Relaxed structures: Mg2Hg2Zn3S7

In Mg2Hg2Zn3S7, a fraction x of the Mg atoms was replaced by Ca. Every composition used one cell of 14 atoms with 2 of these sites, and the atoms and the lattice relaxed.

Mg2Hg2Zn3S7 (Cm), relaxed in HSE06 (VASP):
{"group": "Cm", "cell": {"a": 28.502, "b": 3.973, "c": 5.619, "beta": 101.3}, "sites": [["Hg", "2a", 0.0733, 0.5, 0.5795], ["Hg", "2a", 0.3578, 0.5, 0.8625], ["Mg", "2a", 0.2823, 0, 0.2805], ["Mg", "2a", 0.4997, 0.5, 0.9973], ["S", "2a", 0.0745, 0, 0.2946], ["S", "2a", 0.1476, 0.5, 0.9164], ["S", "2a", 0.2122, 0, 0.4775], ["S", "2a", 0.2804, 0.5, 0.0279], ["S", "2a", 0.3575, 0, 0.5767], ["S", "2a", 0.4313, 0.5, 0.2013], ["S", "2a", 0.496, 0, 0.7455], ["Zn", "2a", 0.1461, 0, 0.1494], ["Zn", "2a", 0.2126, 0.5, 0.7125], ["Zn", "2a", 0.4287, 0, 0.4282]]}

CaMgHg2Zn3S7 (Cm), relaxed in PBEsol (VASP):
{"group": "Cm", "cell": {"a": 29.044, "b": 3.984, "c": 5.598, "beta": 100.95}, "sites": [["Ca", "2a", 0.5, 0.5, 0.0035], ["Hg", "2a", 0.0785, 0.5, 0.589], ["Hg", "2a", 0.3523, 0.5, 0.8551], ["Mg", "2a", 0.2823, 0, 0.2841], ["S", "2a", 0.0827, 0, 0.3107], ["S", "2a", 0.1502, 0.5, 0.9277], ["S", "2a", 0.2141, 0, 0.4884], ["S", "2a", 0.278, 0.5, 0.0295], ["S", "2a", 0.356, 0, 0.5792], ["S", "2a", 0.4224, 0.5, 0.1982], ["S", "2a", 0.4959, 0, 0.6898], ["Zn", "2a", 0.1511, 0, 0.1601], ["Zn", "2a", 0.2125, 0.5, 0.7165], ["Zn", "2a", 0.424, 0, 0.4181]]}

CaMgHg2Zn3S7 (Cm), relaxed in r2SCAN (VASP):
{"group": "Cm", "cell": {"a": 29.255, "b": 4.007, "c": 5.631, "beta": 100.93}, "sites": [["Ca", "2a", 0.4999, 0.5, 0.0024], ["Hg", "2a", 0.0791, 0.5, 0.591], ["Hg", "2a", 0.3523, 0.5, 0.8551], ["Mg", "2a", 0.282, 0, 0.2833], ["S", "2a", 0.0828, 0, 0.3092], ["S", "2a", 0.1507, 0.5, 0.9288], ["S", "2a", 0.2144, 0, 0.4885], ["S", "2a", 0.278, 0.5, 0.0324], ["S", "2a", 0.3553, 0, 0.5759], ["S", "2a", 0.4223, 0.5, 0.1978], ["S", "2a", 0.4956, 0, 0.6873], ["Zn", "2a", 0.1513, 0, 0.1621], ["Zn", "2a", 0.2129, 0.5, 0.7182], ["Zn", "2a", 0.4234, 0, 0.4178]]}

Ca2Hg2Zn3S7 (Cm), relaxed in PBEsol (VASP):
{"group": "Cm", "cell": {"a": 29.605, "b": 4.03, "c": 5.66, "beta": 100.99}, "sites": [["Ca", "2a", 0.2831, 0, 0.2728], ["Ca", "2a", 0.4983, 0.5, 0.9984], ["Hg", "2a", 0.0797, 0.5, 0.578], ["Hg", "2a", 0.3565, 0.5, 0.8465], ["S", "2a", 0.0795, 0, 0.8533], ["S", "2a", 0.1482, 0.5, 0.3675], ["S", "2a", 0.2061, 0, 0.9256], ["S", "2a", 0.2776, 0.5, 0.5722], ["S", "2a", 0.3642, 0, 0.1249], ["S", "2a", 0.4243, 0.5, 0.6357], ["S", "2a", 0.4993, 0, 0.3027], ["Zn", "2a", 0.1464, 0, 0.1388], ["Zn", "2a", 0.2077, 0.5, 0.7068], ["Zn", "2a", 0.429, 0, 0.4267]]}

Ca2Hg2Zn3S7 (Cm), relaxed in r2SCAN (VASP):
{"group": "Cm", "cell": {"a": 29.868, "b": 4.061, "c": 5.696, "beta": 100.93}, "sites": [["Ca", "2a", 0.2828, 0, 0.2926], ["Ca", "2a", 0.4986, 0.5, 0.9972], ["Hg", "2a", 0.0801, 0.5, 0.5836], ["Hg", "2a", 0.357, 0.5, 0.8676], ["S", "2a", 0.0796, 0, 0.3055], ["S", "2a", 0.1484, 0.5, 0.9306], ["S", "2a", 0.2058, 0, 0.4873], ["S", "2a", 0.2776, 0.5, 0.9817], ["S", "2a", 0.3639, 0, 0.6013], ["S", "2a", 0.4246, 0.5, 0.2124], ["S", "2a", 0.4989, 0, 0.6936], ["Zn", "2a", 0.1464, 0, 0.1559], ["Zn", "2a", 0.2077, 0.5, 0.71], ["Zn", "2a", 0.4286, 0, 0.4306]]}
